Relaxed structures: PdNb2S6

Sheets with different numbers of layers were taken from layered PdNb2S6, stacked as in the bulk. Each sheet stands free in vacuum, and its atoms and in-plane lattice relaxed.

PdNb2S6 (C2/m), relaxed in r2SCAN+rVV10 (VASP):
{"group": "C2/m", "cell": {"a": 11.891, "b": 3.29, "c": 9.987, "beta": 115.69}, "sites": [["Nb", "4i", 0.184, 0.5, 0.2921], ["Pd", "2a", 0, 0, 0], ["S", "4i", 0.0104, 0, 0.2394], ["S", "4i", 0.1595, 0.5, 0.5406], ["S", "4i", 0.2171, 0, 0.1254]]}

A sheet of PdNb2S6 (C2/m), 1 layer, relaxed in r2SCAN+rVV10 (VASP):
9
Lattice="9.2537 -0.0172 0 -0.5783 3.2373 0 0 0 16.6311" pbc="T T F"
S 1.431 0.256 6.491
S 4.349 0.777 7.022
S 6.753 2.877 7.04
Nb 2.398 2.099 7.863
Pd 0 0 8.316
Nb 6.277 1.121 8.768
S 1.923 0.343 9.591
S 4.326 2.443 9.609
S 7.244 2.964 10.14

A sheet of PdNb2S6 (C2/m), 2 layers, relaxed in r2SCAN+rVV10 (VASP):
18
Lattice="9.2687 -0.0145 0 -0.5783 3.2372 0 0 0 22.3074" pbc="T T F"
S 1.418 0.253 6.39
S 4.34 0.775 6.91
S 6.757 2.877 6.928
Nb 2.391 2.097 7.756
Pd 8.677 3.22 8.215
Nb 6.269 1.12 8.651
S 1.916 0.342 9.486
S 4.32 2.442 9.5
S 7.23 2.962 10.024
S 0.118 1.691 12.284
S 6.011 1.074 12.822
S 3.028 2.211 12.808
Nb 1.658 0.296 13.656
Pd 7.94 1.418 14.092
Nb 4.957 2.556 14.552
S 3.587 0.641 15.398
S 0.591 1.776 15.379
S 6.509 1.163 15.917
